Relaxed structures: Ba2Pd6BSb

One point defect at a time was put into Ba2Pd6BSb: Pd vacancy; B interstitial. The perfect cell has 30 atoms. Its lattice was held, and the atoms relaxed.

Ba2Pd6BSb (C2/m), relaxed in r2SCAN:
{"group": "C2/m", "cell": {"a": 10.546, "b": 6.089, "c": 7.323, "beta": 118.69}, "sites": [["B", "2a", 0, 0, 0], ["Ba", "4i", 0.2241, 0, 0.6728], ["Pd", "4i", 0.2293, 0, 0.1644], ["Pd", "8j", 0.0326, 0.2622, 0.8359], ["Sb", "2d", 0, 0.5, 0.5]]}

Ba2Pd6BSb (C2/m), relaxed in PBEsol:
{"group": "C2/m", "cell": {"a": 10.391, "b": 5.999, "c": 7.267, "beta": 118.46}, "sites": [["B", "2a", 0, 0, 0], ["Ba", "4i", 0.2239, 0, 0.672], ["Pd", "4i", 0.2301, 0, 0.1659], ["Pd", "8j", 0.0322, 0.2625, 0.8344], ["Sb", "2d", 0, 0.5, 0.5]]}

A neutral Pd vacancy in Ba2Pd6BSb (C2/m), 30-atom cell, relaxed in r2SCAN:
29
Lattice="3.0445 1.7577 6.4243 -6.089 -3.5155 6.4243 9.1334 -5.2732 0" pbc="T T T"
B 9.081 -5.291 0.058
Pd 1.591 -0.878 1.062
Ba 6.093 -3.536 2.149
Sb 3.075 -1.684 3.197
Ba 3.005 -5.257 4.237
Ba -0.103 -0.162 4.476
Pd 4.461 -7.813 5.293
Pd 5.947 -5.238 5.283
Pd 0.061 -5.446 5.408
Pd 1.702 -2.604 5.38
Pd 7.653 -2.62 5.361
Pd 4.558 -2.527 5.353
Pd 3.066 -0.055 5.365
B 0.102 -3.559 6.333
B 6.065 -3.465 6.499
Pd 6.128 -1.561 7.447
Pd 3.008 -6.939 7.468
Pd 7.662 -4.472 7.455
Pd -1.438 -4.392 7.481
Pd 1.614 -4.431 7.512
Pd 4.458 -4.439 7.465
Pd 0.064 -1.827 7.497
Pd 1.399 0.761 7.47
Ba -3.035 -1.77 8.434
Ba 3.09 -1.749 8.511
Sb 3.047 -5.322 9.649
Sb 9.074 -5.28 9.642
Ba 0.09 -3.347 10.887
Pd 4.459 -6.211 11.781

A neutral Pd vacancy in Ba2Pd6BSb (C2/m), 30-atom cell, relaxed in PBEsol:
29
Lattice="2.9995 1.7318 6.389 -5.9991 -3.4636 6.389 8.9986 -5.1953 0" pbc="T T T"
B 8.962 -5.204 0.053
Pd 1.58 -0.868 1.064
Ba 5.999 -3.485 2.137
Sb 3.032 -1.663 3.185
Ba 2.96 -5.179 4.201
Ba -0.099 -0.167 4.458
Pd 5.858 -5.173 5.248
Pd 4.412 -7.688 5.258
Pd 7.545 -2.586 5.324
Pd 4.499 -2.491 5.311
Pd 3.03 -0.056 5.327
Pd 0.07 -5.375 5.379
Pd 1.688 -2.57 5.353
B 0.068 -3.489 6.276
B 5.981 -3.429 6.464
Pd 2.953 -6.821 7.424
Pd 4.378 -4.37 7.429
Pd 7.568 -4.419 7.413
Pd -1.443 -4.327 7.439
Pd 6.035 -1.548 7.418
Pd 1.396 0.756 7.446
Pd 1.559 -4.351 7.49
Pd 0.055 -1.786 7.464
Ba -2.996 -1.739 8.404
Ba 3.043 -1.723 8.473
Sb 2.992 -5.239 9.594
Sb 8.949 -5.204 9.589
Ba 0.094 -3.3 10.825
Pd 4.396 -6.129 11.697

A neutral B interstitial in Ba2Pd6BSb (C2/m), 30-atom cell, relaxed in r2SCAN:
31
Lattice="3.0445 1.7577 6.4243 -6.089 -3.5155 6.4243 9.1334 -5.2732 0" pbc="T T T"
Pd 1.65 -1.034 1.001
Ba 6.04 -3.598 2.473
Sb 3.018 -1.807 3.177
Ba 3.107 -5.291 3.989
Ba -0.032 -0.068 4.317
Pd 0.071 -5.288 5.288
Pd -4.525 -2.695 5.304
Pd -1.623 -2.659 5.32
Pd 1.539 -2.652 5.304
Pd 3.021 -0.157 5.32
Pd 6.053 -5.472 5.366
Pd 4.423 -2.649 5.366
Pd 7.827 -2.566 5.431
B 6.119 -3.552 6.266
B 1.479 -6.231 6.386
B -0.058 -3.476 6.43
B 3.096 1.607 6.43
Pd 4.503 -4.485 7.409
Pd 7.661 -4.439 7.442
Pd 6.122 -1.773 7.442
Pd -0.024 -1.65 7.426
Pd 2.963 -7.076 7.474
Pd -1.566 -4.531 7.472
Pd 1.489 -4.523 7.474
Pd 10.563 -4.444 7.472
Ba -3.023 -1.83 8.442
Ba 3.039 -1.783 8.442
Sb 3.071 -5.312 9.587
Sb -0.009 -0.079 9.601
Ba -0.028 -3.59 10.741
Pd 4.636 -6.164 11.713

A neutral B interstitial in Ba2Pd6BSb (C2/m), 30-atom cell, relaxed in PBEsol:
31
Lattice="2.9995 1.7318 6.389 -5.9991 -3.4636 6.389 8.9986 -5.1953 0" pbc="T T T"
Pd 1.64 -1.025 0.991
Ba 5.952 -3.544 2.474
Sb 2.974 -1.785 3.159
Ba 3.064 -5.211 3.983
Ba -0.037 -0.066 4.278
Pd 0.059 -5.2 5.235
Pd 5.974 -5.403 5.336
Pd -4.455 -2.656 5.269
Pd -1.604 -2.631 5.284
Pd 1.518 -2.61 5.269
Pd 4.352 -2.595 5.336
Pd 2.965 -0.153 5.284
Pd 7.732 -2.516 5.412
B 6.031 -3.498 6.22
B 1.439 -6.149 6.349
B -0.056 -3.424 6.401
B 3.052 1.584 6.401
Pd 2.932 -6.964 7.441
Pd -1.537 -4.484 7.434
Pd 1.48 -4.449 7.441
Pd 4.438 -4.418 7.376
Pd 7.535 -4.376 7.419
Pd 10.392 -4.364 7.434
Pd 6.023 -1.756 7.419
Pd -0.022 -1.61 7.38
Ba -2.976 -1.807 8.402
Ba 2.992 -1.754 8.402
Sb 3.028 -5.232 9.534
Sb -0.013 -0.075 9.548
Ba -0.03 -3.543 10.667
Pd 4.571 -6.088 11.624
